Relaxed structures from a DFT study of O on N's site in InN (P63mc)

They can include metastable forms, forms that only their symmetry keeps from distorting, and reference structures, such as a clean host or a free molecule. Many lattices were held, and may come from another functional.

A supercell with the defect (36 In, 35 N and 1 O atoms, charge +1), relaxed in r2SCAN:
72
Lattice="10.6553 0 0 5.3277 9.2278 0 0 0 11.4581" pbc="T T T"
O 10.652 2.048 2.161
N 3.54 2.056 2.154
N 7.108 2.056 2.153
N 5.324 5.123 2.155
N 8.873 5.112 2.154
N 12.431 5.112 2.154
N 7.089 8.202 2.154
N 10.652 8.199 2.16
N 14.215 8.202 2.154
In 1.832 0.988 2.872
In 5.324 1.022 2.851
In 8.816 0.988 2.872
In 3.556 4.103 2.862
In 7.092 4.103 2.861
In 10.651 4.167 2.872
In 5.324 7.165 2.861
In 8.875 7.174 2.851
In 12.427 7.174 2.851
N 1.77 1.034 5.017
N 5.331 1.03 5.02
N 8.893 1.034 5.017
N 3.555 4.104 5.028
N 7.108 4.104 5.028
N 10.659 4.093 5.017
N 5.331 7.181 5.028
N 8.882 7.179 5.02
N 12.436 7.179 5.02
In 3.558 2.057 5.722
In 7.104 2.057 5.722
In 10.659 2.054 5.738
In 5.331 5.13 5.721
In 8.879 5.131 5.722
In 12.439 5.131 5.722
In 7.106 8.202 5.722
In 10.659 8.206 5.715
In 14.212 8.202 5.722
N 3.546 2.045 7.892
N 7.102 2.045 7.892
N 10.652 2.047 7.908
N 5.324 5.123 7.89
N 8.879 5.123 7.892
N 12.425 5.123 7.893
N 7.101 8.202 7.892
N 10.652 8.199 7.886
N 14.203 8.202 7.892
In 1.777 1.019 8.584
In 5.324 1.019 8.578
In 8.87 1.019 8.584
In 3.549 4.099 8.577
In 7.098 4.099 8.577
In 10.651 4.104 8.584
In 5.324 7.172 8.577
In 8.878 7.175 8.578
In 12.425 7.176 8.578
N 3.556 4.105 10.75
N 7.106 4.105 10.75
N 5.331 7.179 10.75
N 1.78 1.028 10.776
N 5.331 1.027 10.753
N 8.883 1.028 10.776
N 10.659 4.104 10.776
N 8.884 7.181 10.753
N 12.433 7.181 10.753
In 3.564 2.061 11.436
In 7.099 2.061 11.436
In 10.659 2.054 11.37
In 5.331 5.13 11.438
In 8.873 5.134 11.436
In 12.445 5.134 11.436
In 7.106 8.195 11.436
In 10.659 8.206 11.443
In 14.212 8.195 11.436

A supercell with the defect (96 In, 95 N and 1 O atoms, charge +1), relaxed in r2SCAN:
192
Lattice="14.2071 0 0 7.1036 12.3037 0 0 0 17.1871" pbc="T T T"
N 3.541 2.058 2.154
N 7.103 2.054 2.155
N 10.665 2.059 2.154
O 14.207 2.05 2.159
N 5.327 5.126 2.156
N 8.877 5.126 2.156
N 12.427 5.114 2.154
N 15.984 5.113 2.154
N 7.103 8.2 2.156
N 10.651 8.2 2.155
N 14.206 8.198 2.159
N 17.761 8.2 2.156
N 8.866 11.281 2.154
N 12.428 11.279 2.159
N 15.986 11.28 2.159
N 19.547 11.282 2.154
In 1.836 0.989 2.87
In 5.333 1.025 2.85
In 8.872 1.025 2.85
In 12.369 0.989 2.871
In 3.561 4.106 2.86
In 7.102 4.103 2.854
In 10.644 4.107 2.86
In 14.205 4.171 2.87
In 5.329 7.175 2.853
In 8.876 7.175 2.854
In 12.427 7.182 2.851
In 15.985 7.182 2.85
In 7.103 10.24 2.86
In 10.658 10.247 2.851
In 17.755 10.247 2.85
In 14.206 10.252 2.851
N 1.767 1.031 5.014
N 5.325 1.027 5.021
N 8.884 1.028 5.021
N 12.442 1.032 5.015
N 3.552 4.102 5.027
N 7.104 4.102 5.025
N 10.657 4.102 5.027
N 14.208 4.091 5.015
N 5.328 7.178 5.025
N 8.88 7.178 5.025
N 12.433 7.175 5.021
N 15.983 7.175 5.021
N 7.105 10.254 5.027
N 10.653 10.256 5.021
N 14.208 10.254 5.022
N 17.763 10.257 5.021
In 3.556 2.055 5.724
In 7.104 2.052 5.718
In 10.653 2.055 5.724
In 14.208 2.052 5.735
In 5.33 5.129 5.721
In 8.878 5.129 5.722
In 12.427 5.129 5.724
In 15.988 5.129 5.724
In 7.104 8.201 5.722
In 10.656 8.203 5.718
In 14.208 8.204 5.717
In 17.76 8.204 5.718
In 8.879 11.275 5.724
In 12.432 11.279 5.717
In 15.984 11.279 5.717
In 19.537 11.275 5.724
N 3.548 2.049 7.891
N 7.103 2.049 7.889
N 10.658 2.049 7.891
N 14.207 2.05 7.896
N 5.326 5.125 7.892
N 8.88 5.125 7.892
N 12.433 5.124 7.892
N 15.979 5.124 7.891
N 7.103 8.203 7.892
N 10.655 8.202 7.889
N 14.206 8.201 7.888
N 17.757 8.202 7.889
N 8.878 11.281 7.891
N 12.43 11.278 7.888
N 15.983 11.278 7.888
N 19.535 11.281 7.891
In 1.776 1.025 8.593
In 5.327 1.024 8.583
In 8.878 1.024 8.583
In 12.43 1.025 8.593
In 3.551 4.101 8.585
In 7.103 4.1 8.582
In 10.655 4.101 8.586
In 14.206 4.101 8.593
In 5.326 7.177 8.582
In 8.879 7.177 8.582
In 12.431 7.178 8.583
In 15.982 7.178 8.583
In 7.103 10.253 8.586
In 10.656 10.252 8.583
In 14.206 10.253 8.58
In 17.757 10.253 8.583
N 1.775 1.027 10.765
N 5.328 1.026 10.755
N 8.881 1.026 10.756
N 12.434 1.027 10.765
N 3.551 4.101 10.758
N 7.104 4.101 10.754
N 10.658 4.101 10.758
N 14.208 4.1 10.765
N 5.328 7.178 10.754
N 8.881 7.178 10.754
N 12.432 7.177 10.756
N 15.984 7.177 10.756
N 7.104 10.255 10.758
N 10.656 10.255 10.756
N 14.208 10.254 10.753
N 17.761 10.255 10.756
In 3.554 2.051 11.449
In 7.104 2.052 11.444
In 10.655 2.051 11.449
In 5.329 5.128 11.443
In 8.879 5.128 11.443
In 12.431 5.129 11.449
In 15.984 5.129 11.449
In 7.104 8.202 11.442
In 10.656 8.203 11.444
In 14.208 8.204 11.444
In 17.76 8.203 11.444
In 8.881 11.278 11.449
In 12.433 11.279 11.444
In 15.983 11.279 11.444
In 19.535 11.278 11.449
In 14.208 2.051 11.458
N 3.551 2.049 13.626
N 7.103 2.05 13.618
N 10.654 2.049 13.626
N 14.206 2.05 13.642
N 5.327 5.126 13.616
N 8.878 5.126 13.616
N 12.431 5.126 13.626
N 15.981 5.126 13.626
N 7.103 8.2 13.616
N 10.654 8.201 13.618
N 14.206 8.202 13.619
N 17.758 8.201 13.618
N 8.879 11.277 13.626
N 12.431 11.277 13.619
N 15.982 11.277 13.619
N 19.533 11.278 13.626
In 1.781 1.021 14.308
In 5.33 1.022 14.306
In 8.875 1.023 14.306
In 12.424 1.021 14.309
In 3.554 4.102 14.305
In 7.103 4.101 14.304
In 10.651 4.103 14.305
In 14.206 4.107 14.309
In 5.327 7.176 14.304
In 8.878 7.176 14.304
In 12.43 7.18 14.306
In 15.982 7.18 14.306
In 7.103 10.248 14.305
In 10.658 10.25 14.306
In 14.206 10.252 14.307
In 17.755 10.25 14.306
N 1.778 1.025 16.505
N 5.329 1.025 16.482
N 8.88 1.025 16.483
N 12.431 1.026 16.505
N 3.555 4.103 16.48
N 7.104 4.102 16.479
N 10.654 4.104 16.48
N 14.208 4.103 16.506
N 5.328 7.178 16.479
N 8.88 7.178 16.479
N 12.433 7.179 16.483
N 15.983 7.179 16.483
N 7.105 10.25 16.48
N 10.658 10.254 16.482
N 14.208 10.254 16.482
N 17.759 10.254 16.483
In 14.208 2.051 17.095
In 3.564 2.058 17.165
In 7.104 2.054 17.167
In 10.645 2.058 17.165
In 5.332 5.129 17.169
In 8.876 5.13 17.169
In 12.421 5.134 17.165
In 15.995 5.134 17.165
In 7.104 8.198 17.169
In 10.654 8.202 17.167
In 14.208 8.205 17.172
In 17.762 8.202 17.167
In 8.88 11.266 17.165
In 12.434 11.278 17.171
In 15.982 11.278 17.172
In 19.536 11.266 17.165

A supercell with the defect (36 In, 35 N and 1 O atoms, charge +1), relaxed in HSE06 with r2SCAN's correction to the forces for the k-mesh:
72
Lattice="10.6243 0 0 5.3121 9.2009 0 0 0 11.4247" pbc="T T T"
N 3.529 2.05 2.148
N 7.088 2.05 2.148
N 8.848 5.097 2.148
N 12.394 5.097 2.148
N 7.068 8.179 2.148
N 14.173 8.179 2.148
O 10.621 2.042 2.155
N 5.309 5.109 2.15
N 10.621 8.175 2.153
In 5.308 1.019 2.843
In 8.85 7.153 2.843
In 12.391 7.153 2.843
In 1.829 0.984 2.865
In 8.788 0.983 2.865
In 3.545 4.091 2.853
In 7.071 4.091 2.853
In 10.621 4.158 2.865
In 5.308 7.144 2.853
N 1.765 1.03 5.003
N 5.316 1.026 5.006
N 8.866 1.03 5.003
N 3.544 4.092 5.013
N 7.087 4.092 5.013
N 10.628 4.081 5.003
N 5.316 7.16 5.013
N 8.856 7.158 5.006
N 12.4 7.158 5.006
In 10.628 2.048 5.72
In 3.549 2.051 5.706
In 7.083 2.051 5.705
In 5.316 5.115 5.704
In 8.852 5.116 5.705
In 12.403 5.116 5.706
In 7.085 8.177 5.706
In 10.628 8.182 5.698
In 14.17 8.177 5.706
N 3.536 2.04 7.87
N 7.081 2.04 7.869
N 10.621 2.042 7.885
N 5.309 5.109 7.867
N 8.853 5.108 7.869
N 12.389 5.108 7.869
N 7.08 8.178 7.87
N 10.621 8.175 7.863
N 14.162 8.178 7.869
In 1.773 1.016 8.557
In 5.308 1.016 8.553
In 8.844 1.016 8.557
In 3.539 4.087 8.552
In 7.078 4.087 8.552
In 10.621 4.093 8.557
In 5.308 7.151 8.552
In 8.852 7.155 8.553
In 12.389 7.155 8.553
N 1.774 1.025 10.744
N 5.316 1.024 10.723
N 8.857 1.025 10.744
N 3.546 4.093 10.72
N 7.085 4.093 10.72
N 10.628 4.092 10.744
N 5.316 7.158 10.72
N 8.858 7.16 10.722
N 12.397 7.16 10.723
In 10.628 2.048 11.331
In 3.553 2.055 11.403
In 7.078 2.055 11.402
In 5.316 5.115 11.405
In 8.847 5.119 11.402
In 12.408 5.119 11.403
In 7.085 8.172 11.402
In 10.628 8.182 11.409
In 14.171 8.172 11.402

A supercell with the defect (36 In, 35 N and 1 O atoms, charge +1), relaxed in PBEsol with r2SCAN's correction to the forces for the k-mesh:
72
Lattice="10.6145 0 0 5.3072 9.1924 0 0 0 11.4318" pbc="T T T"
N 3.527 2.048 2.147
N 7.08 2.048 2.147
N 5.303 5.103 2.149
N 8.837 5.093 2.147
N 12.384 5.093 2.147
N 7.061 8.169 2.147
N 14.161 8.169 2.147
O 10.611 2.04 2.154
N 10.611 8.168 2.153
In 5.303 1.018 2.846
In 8.841 7.147 2.846
In 12.38 7.146 2.846
In 1.825 0.983 2.867
In 8.781 0.983 2.867
In 3.542 4.087 2.857
In 7.064 4.087 2.857
In 10.61 4.152 2.867
In 5.303 7.137 2.857
N 1.763 1.03 5.006
N 5.311 1.026 5.008
N 8.858 1.03 5.006
N 3.541 4.088 5.016
N 7.081 4.088 5.016
N 10.618 4.078 5.006
N 5.311 7.153 5.016
N 8.848 7.152 5.008
N 12.389 7.152 5.008
In 3.545 2.049 5.71
In 7.077 2.049 5.711
In 10.618 2.046 5.726
In 5.311 5.111 5.71
In 8.845 5.112 5.711
In 12.391 5.112 5.711
In 7.079 8.171 5.711
In 10.618 8.175 5.703
In 14.157 8.171 5.71
N 3.533 2.037 7.873
N 7.074 2.037 7.873
N 10.611 2.039 7.889
N 5.303 5.103 7.87
N 8.844 5.103 7.873
N 12.377 5.103 7.873
N 7.073 8.17 7.873
N 10.611 8.167 7.866
N 14.148 8.17 7.873
In 1.77 1.015 8.566
In 5.303 1.015 8.559
In 8.836 1.015 8.566
In 3.535 4.083 8.559
In 7.071 4.083 8.559
In 10.61 4.088 8.566
In 5.303 7.145 8.559
In 8.844 7.148 8.559
In 12.377 7.148 8.559
N 1.774 1.023 10.749
N 5.311 1.023 10.727
N 8.848 1.024 10.749
N 3.543 4.089 10.724
N 7.079 4.089 10.724
N 10.618 4.09 10.75
N 5.311 7.151 10.724
N 8.851 7.154 10.726
N 12.386 7.153 10.727
In 10.618 2.046 11.344
In 3.551 2.053 11.411
In 7.071 2.053 11.411
In 5.311 5.11 11.414
In 8.839 5.115 11.411
In 12.397 5.115 11.411
In 7.079 8.164 11.411
In 10.618 8.175 11.418
In 14.158 8.164 11.411
